Relaxed structures: ZnHfN2

The crystal structure of ZnHfN2 was changed from P3m1 to I41/amd, R-3m or I-42d. The composition was held, and the atoms and the lattice relaxed within each structure's symmetry.

ZnHfN2 (P3m1), relaxed in AM05 (VASP):
{"group": "P3m1", "cell": {"a": 3.226, "c": 5.245}, "sites": [["Hf", "1b", "1/3", "2/3", 0.4484], ["N", "1a", 0, 0, 0.6344], ["N", "1c", "2/3", "1/3", 0.1956], ["Zn", "1a", 0, 0, 0.0013]]}

ZnHfN2 (P3m1), relaxed in MS0 (VASP):
{"group": "P3m1", "cell": {"a": 3.24, "c": 5.263}, "sites": [["Hf", "1b", "1/3", "2/3", 0.4496], ["N", "1a", 0, 0, 0.6336], ["N", "1c", "2/3", "1/3", 0.1966], ["Zn", "1a", 0, 0, 0.9999]]}

ZnHfN2 (I41/amd), unstable to distortion according to a learned potential, relaxed in AM05 (VASP):
{"group": "I4_1/amd", "origin": 2, "cell": {"a": 4.331, "c": 9.463}, "sites": [["Hf", "4b", 0, 0.25, 0.375], ["N", "8e", 0, 0.25, 0.1438], ["Zn", "4a", 0, 0.25, 0.875]]}

ZnHfN2 (I41/amd), unstable to distortion according to a learned potential, relaxed in MS0 (VASP):
{"group": "I4_1/amd", "origin": 2, "cell": {"a": 4.33, "c": 9.65}, "sites": [["Hf", "4a", 0, 0.25, 0.875], ["N", "8e", 0, 0.25, 0.1031], ["Zn", "4b", 0, 0.25, 0.375]]}

ZnHfN2 (R-3m), relaxed in AM05 (VASP):
{"group": "R-3m", "cell": {"a": 3.3, "c": 17.235}, "sites": [["Hf", "3b", 0, 0, 0.5], ["N", "6c", 0, 0, 0.1047], ["Zn", "3a", 0, 0, 0]]}

ZnHfN2 (R-3m), relaxed in MS0 (VASP):
{"group": "R-3m", "cell": {"a": 3.314, "c": 17.233}, "sites": [["Hf", "3b", 0, 0, 0.5], ["N", "6c", 0, 0, 0.1047], ["Zn", "3a", 0, 0, 0]]}

ZnHfN2 (I-42d), relaxed in AM05 (VASP):
{"group": "I-42d", "cell": {"a": 4.678, "c": 9.7}, "sites": [["Hf", "4b", 0, 0, 0.5], ["N", "8d", 0.2468, 0.75, 0.625], ["Zn", "4a", 0, 0, 0]]}

ZnHfN2 (I-42d), relaxed in MS0 (VASP):
{"group": "I-42d", "cell": {"a": 4.699, "c": 9.723}, "sites": [["Hf", "4b", 0, 0, 0.5], ["N", "8d", 0.2441, 0.75, 0.625], ["Zn", "4a", 0, 0, 0]]}
